Relaxed structures: HfTi5C3

One point defect at a time was put into HfTi5C3: C vacancy (site 2 of 4); C vacancy (site 4 of 4). The perfect cell has 36 atoms. Its lattice was held, and the atoms relaxed.

A neutral C vacancy (site 2 of 4) in HfTi5C3 (C2/m), 36-atom cell, relaxed in r2SCAN:
{"group": "C2/m", "cell": {"a": 14.646, "b": 7.075, "c": 9.7, "beta": 101.04}, "sites": [["C", "2d", 0, 0.5, 0.5], ["C", "4i", 0.0836, 0, 0.422], ["C", "4i", 0.0865, 0.5, 0.9237], ["C", "4i", 0.1662, 0.5, 0.3318], ["C", "4i", 0.1674, 0, 0.8326], ["C", "4i", 0.2467, 0, 0.2502], ["Hf", "4i", 0.0945, 0, 0.1956], ["Hf", "4i", 0.1001, 0.5, 0.7], ["Ti", "4i", 0.0656, 0.5, 0.1336], ["Ti", "4i", 0.0672, 0, 0.6359], ["Ti", "4i", 0.2334, 0, 0.4694], ["Ti", "4i", 0.2368, 0.5, 0.9692], ["Ti", "8j", 0.0851, 0.2994, 0.4189], ["Ti", "8j", 0.0869, 0.2047, 0.9184], ["Ti", "8j", 0.2497, 0.3005, 0.2498]]}

A neutral C vacancy (site 2 of 4) in HfTi5C3 (C2/m), 36-atom cell, relaxed in PBEsol:
{"group": "C2/m", "cell": {"a": 14.536, "b": 7.027, "c": 9.634, "beta": 100.98}, "sites": [["C", "2d", 0, 0.5, 0.5], ["C", "4i", 0.0833, 0, 0.4217], ["C", "4i", 0.0861, 0.5, 0.9243], ["C", "4i", 0.1665, 0.5, 0.3325], ["C", "4i", 0.1667, 0, 0.8329], ["C", "4i", 0.2466, 0, 0.2496], ["Hf", "4i", 0.0942, 0, 0.1956], ["Hf", "4i", 0.0997, 0.5, 0.7005], ["Ti", "4i", 0.066, 0.5, 0.1346], ["Ti", "4i", 0.0674, 0, 0.6357], ["Ti", "4i", 0.2334, 0, 0.4695], ["Ti", "4i", 0.2363, 0.5, 0.9699], ["Ti", "8j", 0.0852, 0.2992, 0.4191], ["Ti", "8j", 0.0865, 0.205, 0.9191], ["Ti", "8j", 0.2499, 0.3003, 0.2497]]}

A neutral C vacancy (site 4 of 4) in HfTi5C3 (C2/m), 36-atom cell, relaxed in r2SCAN:
35
Lattice="0 -7.0755 0 1.3995 3.5377 7.1882 -9.6999 0 -0.0045" pbc="T T T"
Ti -4.884 -5.67 0.006
Ti -9.682 -4.955 0.042
Ti -9.682 -2.12 0.042
Ti -4.884 -1.406 0.006
C -0.015 0 0.019
Ti -7.525 0 0.144
Ti -2.683 -3.538 0.223
C -8.627 -3.538 1.222
C -3.81 0 1.194
Hf -4.896 -3.538 2.177
Hf 0.015 0 2.226
Ti -2.737 -5.658 2.361
Ti -7.594 -4.967 2.36
C -2.682 -3.538 2.383
Ti -7.594 -2.109 2.36
Ti -2.737 -1.418 2.361
Ti -0.597 -3.538 2.643
Ti -5.454 0 2.587
C -6.602 -3.538 3.559
C -1.71 0 3.574
Ti -2.856 -3.538 4.551
Ti -7.727 0 4.665
C -0.754 -3.538 4.804
Ti -5.571 -2.115 4.779
Ti -0.685 -1.413 4.817
C -5.621 0 4.766
Ti -0.685 1.413 4.817
Ti -5.571 2.115 4.779
Hf -8.246 -3.538 5.014
Hf -3.406 0 4.978
C -4.495 -3.538 5.957
C 0.354 0 6.043
Ti -5.638 0 6.93
Ti -0.77 -3.538 6.977
C -3.474 0 7.177

A neutral C vacancy (site 4 of 4) in HfTi5C3 (C2/m), 36-atom cell, relaxed in PBEsol:
35
Lattice="0 -7.027 0 1.3854 3.5135 7.1346 -9.6344 0 0.0019" pbc="T T T"
Ti -4.846 -5.628 0.003
Ti -9.619 -4.921 0.042
Ti -9.619 -2.106 0.042
Ti -4.846 -1.399 0.003
C -0.005 0 0.025
Ti -2.666 -3.514 0.225
Ti -7.466 0 0.151
C -8.573 -3.514 1.217
C -3.785 0 1.187
Hf -4.866 -3.514 2.166
Hf 0.018 0 2.22
Ti -2.717 -5.619 2.344
Ti -7.541 -4.933 2.349
Ti -7.541 -2.094 2.349
Ti -2.717 -1.408 2.344
C -2.663 -3.514 2.369
Ti -0.588 -3.514 2.625
Ti -5.416 0 2.566
C -6.557 -3.514 3.542
C -1.699 0 3.551
Ti -2.84 -3.514 4.517
Ti -7.687 0 4.63
C -5.597 0 4.729
C -0.757 -3.514 4.772
Ti -5.538 -2.099 4.753
Ti -0.69 -1.407 4.788
Ti -0.69 1.407 4.788
Ti -5.538 2.099 4.753
Hf -3.393 0 4.937
Hf -8.196 -3.514 4.981
C -4.468 -3.514 5.915
C 0.343 0 5.997
Ti -0.768 -3.514 6.929
Ti -5.607 0 6.886
C -3.451 0 7.123
